Relaxed structures: MgZn4O5

The amount of N in MgZn4O5 was varied, by putting it in place of one O atom (site 4 of 5) in cells of 30 and 10 atoms. In each cell the atoms and the lattice relaxed.

MgZn4O5 (R3m), relaxed in BEEF-vdW (VASP):
{"group": "R3m", "cell": {"a": 3.286, "c": 40.153}, "sites": [["Mg", "3a", 0, 0, 0.8005], ["O", "3a", 0, 0, 0.1492], ["O", "3a", 0, 0, 0.3501], ["O", "3a", 0, 0, 0.5497], ["O", "3a", 0, 0, 0.7508], ["O", "3a", 0, 0, 0.9499], ["Zn", "3a", 0, 0, 0.0001], ["Zn", "3a", 0, 0, 0.1995], ["Zn", "3a", 0, 0, 0.4002], ["Zn", "3a", 0, 0, 0.5999]]}

MgZn4O5 (R3m), relaxed in LDA (SIESTA):
{"group": "R3m", "cell": {"a": 3.191, "c": 38.921}, "sites": [["Mg", "3a", 0, 0, 0.8006], ["O", "3a", 0, 0, 0.1499], ["O", "3a", 0, 0, 0.3497], ["O", "3a", 0, 0, 0.55], ["O", "3a", 0, 0, 0.7501], ["O", "3a", 0, 0, 0.9499], ["Zn", "3a", 0, 0, 0.2], ["Zn", "3a", 0, 0, 0.3998], ["Zn", "3a", 0, 0, 0.6001], ["Zn", "3a", 0, 0, 0]]}

N substituting for O (site 4 of 5) in MgZn4O5 (R3m), 6.67% N, spin-polarized, relaxed in r2SCAN (VASP):
30
Lattice="-4.8327 -2.7902 0.0552 4.8567 -2.8317 -0.0276 1.4985 0.8651 13.0794" pbc="T T T"
O 4.82 -2.85 1.94
O -1.646 -2.829 1.998
O 1.592 -2.841 1.968
Zn -0.027 -3.769 2.631
Zn -1.651 -0.956 2.631
Zn 1.575 -0.969 2.61
O -0.002 -3.761 4.612
O 3.226 -3.771 4.584
O 1.608 -0.95 4.586
Zn -0.006 -1.882 5.242
Zn 3.221 -1.901 5.236
Zn 1.615 -4.7 5.263
O 0.006 -1.875 7.212
O 3.226 -1.893 7.217
O -3.232 -1.868 7.273
Mg -1.594 -2.799 7.834
Mg 1.605 -2.821 7.848
Mg -0.014 -0.017 7.848
O 1.505 -2.854 9.812
O -0.093 -0.087 9.812
N -1.708 -2.865 9.92
Zn -0.099 -3.841 10.45
Zn 3.108 -3.815 10.422
Zn 1.538 -0.991 10.506
O -0.124 -3.836 12.442
O 3.1 -3.839 12.415
O 1.459 -1.036 12.481
Zn -0.156 -1.969 13.095
Zn 3.097 -1.969 13.065
Zn 1.47 0.849 13.065

N substituting for O (site 4 of 5) in MgZn4O5 (R3m), 6.67% N, spin-polarized, relaxed in PBEsol (VASP):
30
Lattice="-4.8414 -2.7952 0.0015 4.8418 -2.7959 -0.0008 1.6106 0.9299 13.1421" pbc="T T T"
O -1.616 -2.797 1.97
O 1.613 -2.795 1.973
O 0 -0.001 1.973
Zn -0.002 -3.727 2.624
Zn -1.614 -0.933 2.624
Zn 1.614 -0.932 2.629
O -0.005 -3.725 4.597
O -1.615 -0.938 4.597
O 1.618 -0.93 4.6
Zn 1.606 -4.655 5.267
Zn 0.005 -1.861 5.267
Zn 3.228 -1.873 5.266
O 1.601 -4.652 7.234
O 0.012 -1.857 7.233
O 3.227 -1.879 7.233
Mg -1.614 -2.796 7.822
Mg 1.613 -2.796 7.882
Mg -0.001 -0.001 7.882
N -1.616 -2.797 9.868
O 1.611 -2.797 9.879
O -0.002 -0.002 9.879
Zn -0.044 -3.706 10.505
Zn -1.617 -0.981 10.505
Zn 1.653 -0.909 10.506
O 0.007 -3.736 12.497
O 3.224 -3.717 12.496
O 1.599 -0.94 12.497
Zn -0.013 -1.871 13.135
Zn 3.224 -1.856 13.137
Zn 1.619 0.924 13.137

N substituting for O (site 4 of 5) in MgZn4O5 (R3m), 6.67% N, spin-polarized, relaxed in BEEF-vdW (VASP):
30
Lattice="-4.9219 -2.8417 0.0397 4.9379 -2.8693 -0.0199 1.56 0.9007 13.3641" pbc="T T T"
O -1.661 -2.866 2.033
O 1.631 -2.874 2.011
O 4.916 -2.88 1.991
Zn -0.014 -3.819 2.69
Zn -1.663 -0.962 2.69
Zn 1.622 -0.97 2.671
O -0.006 -3.817 4.706
O -1.657 -0.957 4.706
O 1.636 -0.962 4.685
Zn 1.638 -4.771 5.377
Zn -0.004 -1.909 5.366
Zn 3.277 -1.926 5.358
O 1.643 -4.768 7.397
O 0.006 -1.903 7.374
O 3.281 -1.923 7.377
Mg 1.633 -2.863 8.015
Mg -1.629 -2.847 7.985
Mg -0.011 -0.014 8.015
O 1.563 -2.887 10.017
O -0.067 -0.063 10.017
N -1.713 -2.896 10.076
Zn -0.091 -3.869 10.671
Zn 3.194 -3.874 10.651
Zn 1.612 -0.976 10.72
O -0.09 -3.872 12.706
O 3.191 -3.871 12.687
O 1.527 -1.025 12.737
Zn -0.113 -1.972 13.377
Zn 3.189 -1.97 13.357
Zn 1.54 0.887 13.357

N substituting for O (site 4 of 5) in MgZn4O5 (R3m), 6.67% N, spin-polarized, relaxed in LDA (SIESTA):
30
Lattice="-4.7889 -2.7649 0.0014 4.7892 -2.7654 -0.0007 1.5933 0.9199 12.9846" pbc="T T T"
Zn 1.595 -2.754 -0.001
Zn 0.009 -0.007 -0.001
O -1.598 -2.766 1.947
O 1.596 -2.764 1.95
O 0.001 -0.001 1.95
Zn -0.002 -3.687 2.587
Zn -1.597 -0.923 2.587
Zn 1.597 -0.922 2.592
O -0.005 -3.684 4.534
O -1.596 -0.928 4.534
O 1.602 -0.919 4.538
Zn 1.59 -4.603 5.188
Zn 3.194 -1.852 5.187
Zn 0.007 -1.839 5.189
O 1.583 -4.601 7.132
O 3.192 -1.859 7.132
O 0.013 -1.836 7.133
Mg -1.597 -2.765 7.725
Mg 1.596 -2.765 7.788
Mg 0 0 7.788
N -1.6 -2.767 9.759
O 1.593 -2.767 9.774
O -0.004 -0.002 9.774
Zn -0.035 -3.671 10.396
Zn -1.6 -0.96 10.396
Zn 1.625 -0.906 10.394
O 0.008 -3.696 12.358
O 3.188 -3.676 12.357
O 1.581 -0.931 12.357
Zn -0.014 -1.851 12.982

N substituting for O (site 4 of 5) in MgZn4O5 (R3m), 20% N, spin-polarized, relaxed in r2SCAN (VASP):
10
Lattice="3.2074 0 0 -1.6037 -2.7777 0 0 1.8518 -13.3635" pbc="T T T"
Zn 1.604 -0.926 -13.331
O 1.604 -0.926 -11.358
Zn 1.604 0.926 -10.677
O 1.604 0.926 -8.712
Zn 0 0 -8.02
O 0 0 -6.058
Mg 1.604 -0.926 -5.41
N 1.604 -0.926 -3.332
Zn 0 -1.852 -2.628
O 0 -1.852 -0.633

N substituting for O (site 4 of 5) in MgZn4O5 (R3m), 20% N, spin-polarized, relaxed in PBEsol (VASP):
10
Lattice="3.2086 0 0 -1.6043 -2.7787 0 0 1.8525 -13.2964" pbc="T T T"
Zn 1.604 -0.926 -13.282
O 1.604 -0.926 -11.304
Zn 1.604 0.926 -10.634
O 1.604 0.926 -8.669
Zn 0 0 -7.977
O 0 0 -6.022
Mg 1.604 -0.926 -5.364
N 1.604 -0.926 -3.284
Zn 0 -1.852 -2.642
O 0 -1.852 -0.629

N substituting for O (site 4 of 5) in MgZn4O5 (R3m), 20% N, spin-polarized, relaxed in LDA (SIESTA):
10
Lattice="3.1729 0 0 -1.5865 -2.7478 0 0 1.8319 -13.1695" pbc="T T T"
Zn 1.586 -0.916 -13.144
O 1.586 -0.916 -11.196
Zn 1.586 0.916 -10.535
O 1.586 0.916 -8.596
Zn 0 0 -7.916
O 0 0 -5.985
Mg 1.586 -0.916 -5.317
N 1.586 -0.916 -3.252
Zn 0 -1.832 -2.586
O 0 -1.832 -0.612
